Relaxed structures: SnSi4Ge5

In SnSi4Ge5, every Si atom was replaced by Zr, Hf, Ta or Pb. Each began in the structure of SnSi4Ge5, and the atoms and the lattice relaxed within its symmetry.

SnSi4Ge5 (I-4m2), relaxed in SCAN (VASP):
{"group": "I-4m2", "cell": {"a": 3.998, "c": 28.332}, "sites": [["Ge", "2c", 0, 0.5, 0.25], ["Ge", "4f", 0, 0.5, 0.0578], ["Ge", "4f", 0, 0.5, 0.6535], ["Si", "4e", 0, 0, 0.2017], ["Si", "4e", 0, 0, 0.3948], ["Sn", "2a", 0, 0, 0]]}

SnSi4Ge5 (I-4m2), relaxed in PBEsol (SIESTA):
{"group": "I-4m2", "cell": {"a": 4.026, "c": 28.478}, "sites": [["Ge", "2c", 0, 0.5, 0.25], ["Ge", "4f", 0, 0.5, 0.0578], ["Ge", "4f", 0, 0.5, 0.6536], ["Si", "4e", 0, 0, 0.2018], ["Si", "4e", 0, 0, 0.3947], ["Sn", "2a", 0, 0, 0]]}

SnPb4Ge5 (I-4m2), relaxed in SCAN (VASP):
{"group": "I-4m2", "cell": {"a": 4.451, "c": 31.491}, "sites": [["Ge", "2c", 0, 0.5, 0.25], ["Ge", "4f", 0, 0.5, 0.0477], ["Ge", "4f", 0, 0.5, 0.6488], ["Pb", "4e", 0, 0, 0.1994], ["Pb", "4e", 0, 0, 0.4016], ["Sn", "2a", 0, 0, 0]]}

SnPb4Ge5 (I-4m2), relaxed in PBEsol (SIESTA):
{"group": "I-4m2", "cell": {"a": 4.474, "c": 31.651}, "sites": [["Ge", "2c", 0, 0.5, 0.25], ["Ge", "4f", 0, 0.5, 0.0475], ["Ge", "4f", 0, 0.5, 0.6487], ["Pb", "4e", 0, 0, 0.1994], ["Pb", "4e", 0, 0, 0.4018], ["Sn", "2a", 0, 0, 0]]}
